Computed properties of Nb2TiTaC4 (P3m1)

This crystal was modelled from Nb2TiSiC4 (P3m1; itself made from SiC by substitution) by replacing Si by Ta.

Structure relaxed by r2SCAN in our DFT code. Relaxed separately: the hybrid HSE06 (our DFT code) and PBEsol (our DFT code).

Computing times, on virtual CPUs of a shared AMD EPYC server
Method | k-points | One run
r2SCAN (our DFT code) | 12×12×3 | 48 s on 1 CPU
PBEsol (our DFT code) | 12×12×3 | 43 s on 1 CPU
HSE06 (our DFT code) | 10×10×3 | 49 s on 4 CPUs
HSEsol+SOC (our DFT code) | 10×10×3 | 2.5 min on 12 CPUs
RPA@r2SCAN (VASP) | n/a | not given
One run is the wall time to compute the 8-atom cell from scratch, at fixed geometry with those k-points, plus any analysis of its bands, orbitals and charges, which differs between methods. The RPA's time for a cell covers about twenty starts of its program, on the primitive cell and several k-meshes, which count as one run.

The cell's proportions changed by 32% as it relaxed. A machine-learned potential finds that this structure, once disturbed, distorts and gains at least 484 meV per atom. The formation energy's elemental references include diamond-cubic C. HSE06 tends to make a metal's bands too wide and its moments too large, so a GGA is often nearer to measurement. The density of states is a broadened average over interpolated bands, and can be 20% or more from the value at the Fermi level itself.

data_Nb2TiTaC4
_symmetry_space_group_name_H-M 'P3m1'
_symmetry_Int_Tables_number 156
_cell_length_a 3.646
_cell_length_b 3.646
_cell_length_c 8.874
_cell_angle_alpha 90
_cell_angle_beta 90
_cell_angle_gamma 120
loop_
_atom_site_label
_atom_site_fract_x
_atom_site_fract_y
_atom_site_fract_z
C1 0 0 0.7255
C2 0.6667 0.3333 0.2155
C3 0.3333 0.6667 0.4632
C4 0.3333 0.6667 0.973
Ta1 0 0 0.9719
Ti1 0.3333 0.6667 0.2207
Nb1 0.6667 0.3333 0.4556
Nb2 0.3333 0.6667 0.7267

Formation energy (eV/atom): r2SCAN gives −0.315, HSE06 gives −0.244, PBEsol gives −0.183
Volume per atom (Å³): r2SCAN gives 12.77, HSE06 gives 12.57, PBEsol gives 12.41
Density of states at E_F (states/eV per atom): r2SCAN gives 0.45, HSE06 gives 0.35, PBEsol gives 0.45
Highest phonon at Γ (cm⁻¹): PBEsol gives 681

It has no band gap in r2SCAN. It has none in HSE06 or HSEsol+SOC either. With 16×16×5 k-points in place of 12×12×3, r2SCAN gives a density of states at E_F of 0.49 states/eV per atom.

At 0 K, r2SCAN finds it unstable against strain. The RPA's numerical error is about 5 meV per atom in a crystal with a clear gap and 15 in one without, or at times three times that, so it doesn't resolve smaller differences. In RPA@r2SCAN (VASP), at the r2SCAN geometry, this crystal's formation energy from the elements is −0.181 eV/atom.